Relaxed structures: BaSrPtZn

In BaSrPtZn, one Sr atom in 7 was replaced by Mg, K or Ca. All runs used one cell of 28 atoms, in which the atoms and the lattice relaxed.

BaSrPtZn (R3m), relaxed in HSE06:
{"group": "R3m", "cell": {"a": 4.514, "c": 24.454}, "sites": [["Ba", "3a", 0, 0, 0.0017], ["Pt", "3a", 0, 0, 0.7554], ["Sr", "3a", 0, 0, 0.1682], ["Zn", "3a", 0, 0, 0.4223]]}

BaSrPtZn (R3m), relaxed in HSE12:
{"group": "R3m", "cell": {"a": 4.516, "c": 24.49}, "sites": [["Ba", "3a", 0, 0, 0.0017], ["Pt", "3a", 0, 0, 0.7554], ["Sr", "3a", 0, 0, 0.1681], ["Zn", "3a", 0, 0, 0.4223]]}

Mg substituting for Sr in BaSrPtZn (R3m), 1 in 7, relaxed in r2SCAN:
{"group": "R3", "cell": {"a": 11.792, "c": 24.243}, "sites": [["Ba", "3a", 0, 0, 0.0002], ["Ba", "9b", 0.049, 0.2383, 0.666], ["Ba", "9b", 0.1445, 0.7163, 0.9978], ["Mg", "3a", 0, 0, 0.8539], ["Pt", "3a", 0, 0, 0.2431], ["Pt", "9b", 0.0466, 0.2351, 0.9096], ["Pt", "9b", 0.1411, 0.7124, 0.2442], ["Sr", "9b", 0.0486, 0.2396, 0.4971], ["Sr", "9b", 0.1422, 0.7158, 0.8304], ["Zn", "3a", 0, 0, 0.5773], ["Zn", "9b", 0.0476, 0.2399, 0.2434], ["Zn", "9b", 0.1444, 0.7138, 0.5756]]}

Mg substituting for Sr in BaSrPtZn (R3m), 1 in 7, relaxed in PBEsol:
{"group": "R3", "cell": {"a": 11.697, "c": 23.467}, "sites": [["Ba", "3a", 0, 0, 0.9998], ["Ba", "9b", 0.0495, 0.8104, 0.6679], ["Ba", "9b", 0.1446, 0.4291, 0.9998], ["Mg", "3a", 0, 0, 0.1491], ["Pt", "3a", 0, 0, 0.7563], ["Pt", "9b", 0.0457, 0.8078, 0.4224], ["Pt", "9b", 0.1443, 0.4307, 0.7569], ["Sr", "9b", 0.0489, 0.8095, 0.8372], ["Sr", "9b", 0.142, 0.4275, 0.1704], ["Zn", "3a", 0, 0, 0.4229], ["Zn", "9b", 0.0474, 0.811, 0.0911], ["Zn", "9b", 0.1414, 0.427, 0.4227]]}

Mg substituting for Sr in BaSrPtZn (R3m), 1 in 7, relaxed in HSE06:
{"group": "R3", "cell": {"a": 11.895, "c": 24.192}, "sites": [["Ba", "3a", 0, 0, 0.9998], ["Ba", "9b", 0.0494, 0.2386, 0.6659], ["Ba", "9b", 0.1442, 0.7162, 0.9977], ["Mg", "3a", 0, 0, 0.8544], ["Pt", "3a", 0, 0, 0.2434], ["Pt", "9b", 0.0465, 0.2348, 0.9095], ["Pt", "9b", 0.1412, 0.7124, 0.2443], ["Sr", "9b", 0.0483, 0.2393, 0.497], ["Sr", "9b", 0.1426, 0.7155, 0.8303], ["Zn", "3a", 0, 0, 0.5773], ["Zn", "9b", 0.0473, 0.24, 0.2437], ["Zn", "9b", 0.144, 0.7139, 0.5756]]}

K substituting for Sr in BaSrPtZn (R3m), 1 in 7, relaxed in r2SCAN:
{"group": "R3", "cell": {"a": 11.836, "c": 24.651}, "sites": [["Ba", "3a", 0, 0, 0.9981], ["Ba", "9b", 0.049, 0.241, 0.6637], ["Ba", "9b", 0.1434, 0.7169, 0.9985], ["K", "3a", 0, 0, 0.8206], ["Pt", "3a", 0, 0, 0.245], ["Pt", "9b", 0.0483, 0.2426, 0.9144], ["Pt", "9b", 0.1403, 0.7114, 0.2446], ["Sr", "9b", 0.0458, 0.2369, 0.4995], ["Sr", "9b", 0.144, 0.7152, 0.8327], ["Zn", "3a", 0, 0, 0.5781], ["Zn", "9b", 0.0501, 0.2382, 0.2446], ["Zn", "9b", 0.1467, 0.7131, 0.5769]]}

K substituting for Sr in BaSrPtZn (R3m), 1 in 7, relaxed in PBEsol:
{"group": "R3", "cell": {"a": 11.733, "c": 23.973}, "sites": [["Ba", "3a", 0, 0, 0.0013], ["Ba", "9b", 0.0503, 0.8097, 0.6676], ["Ba", "9b", 0.1417, 0.426, 0.0025], ["K", "3a", 0, 0, 0.181], ["Pt", "3a", 0, 0, 0.7546], ["Pt", "9b", 0.0442, 0.8065, 0.422], ["Pt", "9b", 0.1387, 0.4237, 0.752], ["Sr", "9b", 0.0487, 0.8113, 0.8345], ["Sr", "9b", 0.142, 0.4298, 0.1679], ["Zn", "3a", 0, 0, 0.422], ["Zn", "9b", 0.0463, 0.8137, 0.0899], ["Zn", "9b", 0.1456, 0.4282, 0.4217]]}

K substituting for Sr in BaSrPtZn (R3m), 1 in 7, relaxed in HSE06:
{"group": "R3", "cell": {"a": 11.94, "c": 24.613}, "sites": [["Ba", "3a", 0, 0, 0.9982], ["Ba", "9b", 0.0494, 0.2411, 0.6634], ["Ba", "9b", 0.1433, 0.7173, 0.9984], ["K", "3a", 0, 0, 0.8193], ["Pt", "3a", 0, 0, 0.2452], ["Pt", "9b", 0.0484, 0.2435, 0.9148], ["Pt", "9b", 0.1398, 0.7108, 0.2446], ["Sr", "9b", 0.0453, 0.2366, 0.4994], ["Sr", "9b", 0.1445, 0.7153, 0.8328], ["Zn", "3a", 0, 0, 0.5781], ["Zn", "9b", 0.0506, 0.2383, 0.245], ["Zn", "9b", 0.1474, 0.7129, 0.5768]]}

Ca substituting for Sr in BaSrPtZn (R3m), 1 in 7, relaxed in r2SCAN:
{"group": "R3", "cell": {"a": 11.819, "c": 24.371}, "sites": [["Ba", "3a", 0, 0, 0.9992], ["Ba", "9b", 0.0477, 0.2372, 0.6659], ["Ba", "9b", 0.1434, 0.7147, 0.9983], ["Ca", "3a", 0, 0, 0.8392], ["Pt", "3a", 0, 0, 0.244], ["Pt", "9b", 0.0472, 0.2368, 0.9104], ["Pt", "9b", 0.1426, 0.7139, 0.2445], ["Sr", "9b", 0.0486, 0.2394, 0.4979], ["Sr", "9b", 0.1423, 0.7152, 0.8312], ["Zn", "3a", 0, 0, 0.5772], ["Zn", "9b", 0.0476, 0.2387, 0.2439], ["Zn", "9b", 0.1433, 0.7143, 0.5771]]}

Ca substituting for Sr in BaSrPtZn (R3m), 1 in 7, relaxed in PBEsol:
{"group": "R3", "cell": {"a": 11.719, "c": 23.621}, "sites": [["Ba", "3a", 0, 0, 0.9998], ["Ba", "9b", 0.0477, 0.237, 0.6664], ["Ba", "9b", 0.1432, 0.7147, 0.9991], ["Ca", "3a", 0, 0, 0.8382], ["Pt", "3a", 0, 0, 0.2442], ["Pt", "9b", 0.0473, 0.237, 0.9106], ["Pt", "9b", 0.1426, 0.7139, 0.2445], ["Sr", "9b", 0.0484, 0.2393, 0.4969], ["Sr", "9b", 0.1425, 0.715, 0.8303], ["Zn", "3a", 0, 0, 0.5771], ["Zn", "9b", 0.0475, 0.2386, 0.2441], ["Zn", "9b", 0.1432, 0.7143, 0.5772]]}

Ca substituting for Sr in BaSrPtZn (R3m), 1 in 7, relaxed in HSE06:
{"group": "R3", "cell": {"a": 11.922, "c": 24.3}, "sites": [["Ba", "3a", 0, 0, 0.0009], ["Ba", "9b", 0.0481, 0.81, 0.6683], ["Ba", "9b", 0.144, 0.4295, 0.0008], ["Ca", "3a", 0, 0, 0.1615], ["Pt", "3a", 0, 0, 0.7559], ["Pt", "9b", 0.0472, 0.8092, 0.4221], ["Pt", "9b", 0.1437, 0.4298, 0.7561], ["Sr", "9b", 0.0485, 0.8092, 0.8356], ["Sr", "9b", 0.1425, 0.4274, 0.1689], ["Zn", "3a", 0, 0, 0.4228], ["Zn", "9b", 0.0476, 0.81, 0.0895], ["Zn", "9b", 0.1422, 0.4279, 0.4226]]}

Ca substituting for Sr in BaSrPtZn (R3m), 1 in 7, relaxed in HSE12:
{"group": "R3", "cell": {"a": 11.929, "c": 24.333}, "sites": [["Ba", "3a", 0, 0, 0.001], ["Ba", "9b", 0.0482, 0.8101, 0.6684], ["Ba", "9b", 0.144, 0.4294, 0.0009], ["Ca", "3a", 0, 0, 0.1616], ["Pt", "3a", 0, 0, 0.7559], ["Pt", "9b", 0.0471, 0.8091, 0.4222], ["Pt", "9b", 0.1437, 0.4298, 0.7562], ["Sr", "9b", 0.0485, 0.8092, 0.8355], ["Sr", "9b", 0.1425, 0.4274, 0.1689], ["Zn", "3a", 0, 0, 0.4228], ["Zn", "9b", 0.0476, 0.81, 0.0895], ["Zn", "9b", 0.1422, 0.4279, 0.4226]]}
